Relaxed structures: ScNbO4

In ScNbO4, one Nb atom in 8 was replaced by V, Ge or Sn. All runs used one cell of 48 atoms, in which the atoms and the lattice relaxed.

V substituting for Nb in ScNbO4 (P2/c), 1 in 8, relaxed in r2SCAN:
{"group": "C2", "cell": {"a": 13.817, "b": 11.343, "c": 9.619, "beta": 132.85}, "sites": [["Nb", "2a", 0, 0.2175, 0], ["Nb", "2b", 0, 0.2162, 0.5], ["Nb", "2b", 0, 0.7177, 0.5], ["Nb", "4c", 0.2446, 0.5333, 0.2401], ["Nb", "4c", 0.2498, 0.0335, 0.2498], ["O", "4c", 0.0727, 0.8119, 0.9517], ["O", "4c", 0.0773, 0.8187, 0.4433], ["O", "4c", 0.0794, 0.3183, 0.448], ["O", "4c", 0.0807, 0.3174, 0.948], ["O", "4c", 0.092, 0.5721, 0.9807], ["O", "4c", 0.0932, 0.0709, 0.9845], ["O", "4c", 0.0941, 0.5737, 0.4838], ["O", "4c", 0.0982, 0.0744, 0.4885], ["O", "4c", 0.1484, 0.68, 0.2505], ["O", "4c", 0.1553, 0.1771, 0.7668], ["O", "4c", 0.1556, 0.178, 0.266], ["O", "4c", 0.1564, 0.6785, 0.7657], ["O", "4c", 0.1701, 0.9322, 0.8052], ["O", "4c", 0.1719, 0.4309, 0.3027], ["O", "4c", 0.1722, 0.431, 0.8035], ["O", "4c", 0.1728, 0.9325, 0.306], ["Sc", "4c", 0.0015, 0.4658, 0.2513], ["Sc", "4c", 0.0039, 0.9699, 0.256], ["Sc", "4c", 0.2476, 0.7812, 0.4938], ["Sc", "4c", 0.248, 0.7836, 0], ["V", "2a", 0, 0.7193, 0]]}

V substituting for Nb in ScNbO4 (P2/c), 1 in 8, relaxed in PBEsol:
{"group": "C2", "cell": {"a": 13.764, "b": 11.296, "c": 9.592, "beta": 132.86}, "sites": [["Nb", "2a", 0, 0.2172, 0], ["Nb", "2b", 0, 0.216, 0.5], ["Nb", "2b", 0, 0.7174, 0.5], ["Nb", "4c", 0.2446, 0.5335, 0.2403], ["Nb", "4c", 0.2499, 0.0337, 0.2498], ["O", "4c", 0.0727, 0.8122, 0.951], ["O", "4c", 0.0773, 0.8189, 0.4429], ["O", "4c", 0.0794, 0.3186, 0.4476], ["O", "4c", 0.0808, 0.3177, 0.9478], ["O", "4c", 0.0912, 0.5724, 0.9802], ["O", "4c", 0.0928, 0.0709, 0.9842], ["O", "4c", 0.0937, 0.5737, 0.4834], ["O", "4c", 0.098, 0.0744, 0.4882], ["O", "4c", 0.1491, 0.6799, 0.2512], ["O", "4c", 0.1556, 0.177, 0.7672], ["O", "4c", 0.1559, 0.1778, 0.2664], ["O", "4c", 0.1568, 0.6785, 0.7661], ["O", "4c", 0.1701, 0.9321, 0.8057], ["O", "4c", 0.172, 0.4308, 0.8038], ["O", "4c", 0.172, 0.4304, 0.3032], ["O", "4c", 0.1728, 0.932, 0.3063], ["Sc", "4c", 0.0015, 0.4657, 0.2512], ["Sc", "4c", 0.004, 0.9698, 0.256], ["Sc", "4c", 0.2477, 0.7811, 0.4939], ["Sc", "4c", 0.2478, 0.7838, 0], ["V", "2a", 0, 0.7189, 0]]}

V substituting for Nb in ScNbO4 (P2/c), 1 in 8, relaxed in r2SCAN+rVV10:
{"group": "C2", "cell": {"a": 13.782, "b": 11.288, "c": 9.609, "beta": 132.85}, "sites": [["Nb", "2a", 0, 0.2181, 0], ["Nb", "2b", 0, 0.2167, 0.5], ["Nb", "2b", 0, 0.7183, 0.5], ["Nb", "4c", 0.2446, 0.5327, 0.2402], ["Nb", "4c", 0.2498, 0.0329, 0.25], ["O", "4c", 0.0728, 0.8129, 0.9518], ["O", "4c", 0.0778, 0.8196, 0.444], ["O", "4c", 0.0798, 0.3193, 0.4486], ["O", "4c", 0.0813, 0.3183, 0.9487], ["O", "4c", 0.0924, 0.5731, 0.9807], ["O", "4c", 0.0937, 0.0714, 0.9847], ["O", "4c", 0.0946, 0.5744, 0.4837], ["O", "4c", 0.0991, 0.075, 0.4889], ["O", "4c", 0.1481, 0.6796, 0.2504], ["O", "4c", 0.1545, 0.1762, 0.7667], ["O", "4c", 0.1549, 0.1774, 0.2659], ["O", "4c", 0.1558, 0.6778, 0.7656], ["O", "4c", 0.1697, 0.9312, 0.8048], ["O", "4c", 0.1714, 0.4299, 0.3021], ["O", "4c", 0.1719, 0.43, 0.8031], ["O", "4c", 0.1726, 0.9316, 0.3058], ["Sc", "4c", 0.0013, 0.4665, 0.2512], ["Sc", "4c", 0.0039, 0.9705, 0.2557], ["Sc", "4c", 0.2477, 0.7804, 0.494], ["Sc", "4c", 0.2477, 0.7828, 0], ["V", "2a", 0, 0.7196, 0]]}

Ge substituting for Nb in ScNbO4 (P2/c), 1 in 8, spin-polarized, relaxed in r2SCAN:
{"group": "C2", "cell": {"a": 13.835, "b": 11.32, "c": 9.613, "beta": 132.71}, "sites": [["Ge", "2a", 0, 0.7015, 0], ["Nb", "2a", 0, 0.2185, 0], ["Nb", "2b", 0, 0.2179, 0.5], ["Nb", "2b", 0, 0.7169, 0.5], ["Nb", "4c", 0.2499, 0.5343, 0.2504], ["Nb", "4c", 0.25, 0.0343, 0.2503], ["O", "4c", 0.0727, 0.8127, 0.9471], ["O", "4c", 0.0771, 0.8187, 0.4435], ["O", "4c", 0.0796, 0.319, 0.4483], ["O", "4c", 0.0797, 0.3186, 0.947], ["O", "4c", 0.0896, 0.5764, 0.9809], ["O", "4c", 0.0937, 0.0714, 0.9851], ["O", "4c", 0.0938, 0.5736, 0.4837], ["O", "4c", 0.097, 0.0728, 0.4858], ["O", "4c", 0.1526, 0.6799, 0.2561], ["O", "4c", 0.1534, 0.1773, 0.7647], ["O", "4c", 0.1557, 0.1787, 0.2656], ["O", "4c", 0.1564, 0.6794, 0.7656], ["O", "4c", 0.1711, 0.4322, 0.8027], ["O", "4c", 0.172, 0.4313, 0.3031], ["O", "4c", 0.1726, 0.9335, 0.8081], ["O", "4c", 0.1736, 0.9327, 0.3065], ["Sc", "4c", 0.001, 0.9648, 0.2478], ["Sc", "4c", 0.0013, 0.4664, 0.2503], ["Sc", "4c", 0.2472, 0.7808, 0.4927], ["Sc", "4c", 0.2476, 0.7838, 0.002]]}

Ge substituting for Nb in ScNbO4 (P2/c), 1 in 8, spin-polarized, relaxed in PBEsol:
{"group": "C2", "cell": {"a": 13.79, "b": 11.263, "c": 9.599, "beta": 132.74}, "sites": [["Ge", "2a", 0, 0.7049, 0], ["Nb", "2a", 0, 0.2188, 0], ["Nb", "2b", 0, 0.2173, 0.5], ["Nb", "2b", 0, 0.7165, 0.5], ["Nb", "4c", 0.2498, 0.0343, 0.749], ["Nb", "4c", 0.2499, 0.0342, 0.2504], ["O", "4c", 0.0741, 0.8143, 0.9469], ["O", "4c", 0.0779, 0.819, 0.4446], ["O", "4c", 0.0794, 0.3192, 0.4477], ["O", "4c", 0.08, 0.3191, 0.9467], ["O", "4c", 0.09, 0.5767, 0.9813], ["O", "4c", 0.0935, 0.0719, 0.985], ["O", "4c", 0.0937, 0.5734, 0.4833], ["O", "4c", 0.0966, 0.0726, 0.4853], ["O", "4c", 0.1535, 0.1767, 0.7649], ["O", "4c", 0.1539, 0.6804, 0.2575], ["O", "4c", 0.156, 0.1788, 0.2656], ["O", "4c", 0.1565, 0.6786, 0.7655], ["O", "4c", 0.1709, 0.4317, 0.8024], ["O", "4c", 0.1713, 0.4311, 0.303], ["O", "4c", 0.1731, 0.9327, 0.8087], ["O", "4c", 0.1736, 0.9324, 0.3077], ["Sc", "4c", 0.0001, 0.9635, 0.2462], ["Sc", "4c", 0.0006, 0.4664, 0.2498], ["Sc", "4c", 0.2464, 0.7832, 0.0016], ["Sc", "4c", 0.2479, 0.7813, 0.4942]]}

Ge substituting for Nb in ScNbO4 (P2/c), 1 in 8, spin-polarized, relaxed in r2SCAN+rVV10:
{"group": "C2", "cell": {"a": 13.8, "b": 11.27, "c": 9.6, "beta": 132.71}, "sites": [["Ge", "2a", 0, 0.7021, 0], ["Nb", "2a", 0, 0.2191, 0], ["Nb", "2b", 0, 0.2183, 0.5], ["Nb", "2b", 0, 0.7175, 0.5], ["Nb", "4c", 0.2497, 0.5338, 0.2502], ["Nb", "4c", 0.25, 0.5338, 0.7497], ["O", "4c", 0.0728, 0.8136, 0.9475], ["O", "4c", 0.0777, 0.8197, 0.4442], ["O", "4c", 0.08, 0.3199, 0.4487], ["O", "4c", 0.0803, 0.3194, 0.9476], ["O", "4c", 0.0902, 0.577, 0.981], ["O", "4c", 0.0941, 0.0719, 0.9852], ["O", "4c", 0.0943, 0.5743, 0.4836], ["O", "4c", 0.0976, 0.0736, 0.4859], ["O", "4c", 0.1522, 0.6794, 0.256], ["O", "4c", 0.1528, 0.1766, 0.7648], ["O", "4c", 0.1551, 0.1781, 0.2655], ["O", "4c", 0.156, 0.6787, 0.7656], ["O", "4c", 0.1707, 0.4313, 0.8021], ["O", "4c", 0.1717, 0.4303, 0.3026], ["O", "4c", 0.1722, 0.9326, 0.8076], ["O", "4c", 0.1735, 0.9318, 0.3063], ["Sc", "4c", 0.0011, 0.9655, 0.248], ["Sc", "4c", 0.0013, 0.4669, 0.2504], ["Sc", "4c", 0.2473, 0.7801, 0.493], ["Sc", "4c", 0.2474, 0.7832, 0.002]]}

Sn substituting for Nb in ScNbO4 (P2/c), 1 in 8, spin-polarized, relaxed in r2SCAN:
{"group": "C2", "cell": {"a": 13.946, "b": 11.393, "c": 9.651, "beta": 132.83}, "sites": [["Nb", "2a", 0, 0.2169, 0], ["Nb", "2b", 0, 0.218, 0.5], ["Nb", "2b", 0, 0.7159, 0.5], ["Nb", "4c", 0.2469, 0.0339, 0.7437], ["Nb", "4c", 0.2499, 0.0328, 0.2507], ["O", "4c", 0.077, 0.8169, 0.4438], ["O", "4c", 0.0773, 0.3179, 0.9454], ["O", "4c", 0.0787, 0.3183, 0.447], ["O", "4c", 0.0818, 0.822, 0.9447], ["O", "4c", 0.0921, 0.0714, 0.4828], ["O", "4c", 0.0933, 0.5714, 0.4848], ["O", "4c", 0.0945, 0.0726, 0.9852], ["O", "4c", 0.0961, 0.5717, 0.9845], ["O", "4c", 0.154, 0.1782, 0.7642], ["O", "4c", 0.1561, 0.178, 0.265], ["O", "4c", 0.157, 0.6792, 0.7646], ["O", "4c", 0.1639, 0.6774, 0.2749], ["O", "4c", 0.1707, 0.4332, 0.8024], ["O", "4c", 0.1708, 0.9326, 0.3027], ["O", "4c", 0.172, 0.4323, 0.3042], ["O", "4c", 0.1725, 0.9327, 0.8036], ["Sc", "4c", 0.0004, 0.4657, 0.2496], ["Sc", "4c", 0.0026, 0.9651, 0.7539], ["Sc", "4c", 0.249, 0.284, 0.9989], ["Sc", "4c", 0.2497, 0.2838, 0.5006], ["Sn", "2a", 0, 0.7071, 0]]}

Sn substituting for Nb in ScNbO4 (P2/c), 1 in 8, spin-polarized, relaxed in PBEsol:
{"group": "C2", "cell": {"a": 13.891, "b": 11.334, "c": 9.642, "beta": 132.85}, "sites": [["Nb", "2a", 0, 0.2177, 0], ["Nb", "2b", 0, 0.2177, 0.5], ["Nb", "2b", 0, 0.7159, 0.5], ["Nb", "4c", 0.2464, 0.0333, 0.7431], ["Nb", "4c", 0.2495, 0.0328, 0.2499], ["O", "4c", 0.0776, 0.3186, 0.9451], ["O", "4c", 0.0784, 0.3183, 0.446], ["O", "4c", 0.0786, 0.8175, 0.4467], ["O", "4c", 0.0827, 0.8232, 0.945], ["O", "4c", 0.0915, 0.0711, 0.4822], ["O", "4c", 0.0935, 0.5714, 0.4848], ["O", "4c", 0.0942, 0.0735, 0.9849], ["O", "4c", 0.0969, 0.5718, 0.9857], ["O", "4c", 0.1548, 0.1778, 0.7643], ["O", "4c", 0.1565, 0.1782, 0.2648], ["O", "4c", 0.1568, 0.6783, 0.7648], ["O", "4c", 0.1649, 0.677, 0.2766], ["O", "4c", 0.1698, 0.4328, 0.8015], ["O", "4c", 0.171, 0.432, 0.3038], ["O", "4c", 0.1713, 0.9323, 0.3041], ["O", "4c", 0.1726, 0.9318, 0.8044], ["Sc", "4c", 0.0003, 0.4663, 0.7511], ["Sc", "4c", 0.003, 0.9634, 0.7553], ["Sc", "4c", 0.2491, 0.7838, 0.0005], ["Sc", "4c", 0.2494, 0.2841, 0.4993], ["Sn", "2a", 0, 0.7101, 0]]}

Sn substituting for Nb in ScNbO4 (P2/c), 1 in 8, spin-polarized, relaxed in r2SCAN+rVV10:
{"group": "C2", "cell": {"a": 13.912, "b": 11.342, "c": 9.638, "beta": 132.85}, "sites": [["Nb", "2a", 0, 0.2175, 0], ["Nb", "2b", 0, 0.2184, 0.5], ["Nb", "2b", 0, 0.7165, 0.5], ["Nb", "4c", 0.247, 0.0333, 0.7438], ["Nb", "4c", 0.2498, 0.0323, 0.2505], ["O", "4c", 0.0774, 0.8177, 0.4441], ["O", "4c", 0.0777, 0.3187, 0.9456], ["O", "4c", 0.079, 0.3192, 0.4475], ["O", "4c", 0.0823, 0.823, 0.9459], ["O", "4c", 0.0925, 0.072, 0.4827], ["O", "4c", 0.0938, 0.572, 0.4849], ["O", "4c", 0.095, 0.0734, 0.9851], ["O", "4c", 0.0967, 0.5724, 0.9846], ["O", "4c", 0.1536, 0.1776, 0.7643], ["O", "4c", 0.1556, 0.1774, 0.265], ["O", "4c", 0.1566, 0.6786, 0.7646], ["O", "4c", 0.1633, 0.6766, 0.2749], ["O", "4c", 0.1703, 0.4323, 0.802], ["O", "4c", 0.1704, 0.9317, 0.302], ["O", "4c", 0.1716, 0.4314, 0.304], ["O", "4c", 0.172, 0.9318, 0.803], ["Sc", "4c", 0.0005, 0.4663, 0.2498], ["Sc", "4c", 0.0025, 0.9657, 0.7538], ["Sc", "4c", 0.2491, 0.2834, 0.9989], ["Sc", "4c", 0.2497, 0.2832, 0.5005], ["Sn", "2a", 0, 0.7078, 0]]}
